K2Hg2BiSb (P-6m2)

K2Hg2BiSb was modelled from K2Hg2AsSb (P-6m2; itself made from KHgSb by substitution) by replacing As by Bi.

The geometry is from PBEsol (VASP, 450 eV cutoff) under symmetry constraints. Values from the machine-learned potential MACE-MPA-0+D3(BJ) follow a separate relaxation.

Computing times, on virtual CPUs of a shared server
Method | k-points | One run
PBEsol (VASP) | 6×6×3 | 93 s on 1 CPU
r2SCAN (VASP) | 6×6×3 | 4 min on 1 CPU
MACE-MPA-0+D3(BJ) | n/a | under 1 s on 1 CPU
One run is the wall time to compute the 6-atom cell from scratch, at fixed geometry with those k-points, plus any analysis of its bands, orbitals and charges, which differs between methods.

The crystal is hexagonal (P-6m2). Its primitive cell in extended XYZ format, in Å:
6
Lattice="4.8809 0 0 -2.4404 4.227 0 0 0 10.2217" pbc="T T T"
K 0 0 7.595
K 0 0 2.627
Bi 0 2.818 0
Sb 2.44 1.409 5.111
Hg 0 2.818 5.111
Hg 2.44 1.409 0

Formation energy (eV/atom): PBEsol gives −0.327, MACE-MPA-0+D3(BJ) gives −0.309
Volume per atom (Å³): PBEsol gives 35.15, MACE-MPA-0+D3(BJ) gives 32.99
Bulk modulus (GPa): MACE-MPA-0+D3(BJ) gives 25
Highest TO phonon at Γ (cm⁻¹): PBEsol gives 130, MACE-MPA-0+D3(BJ) gives 123

It has no band gap in PBEsol. Local-orbital PBE in the program CP2K disagrees on the volume per atom, giving 38.40 Å³.

At 0 K, PBEsol finds it unstable, with imaginary vibration at the zone centre (down to 38i cm⁻¹).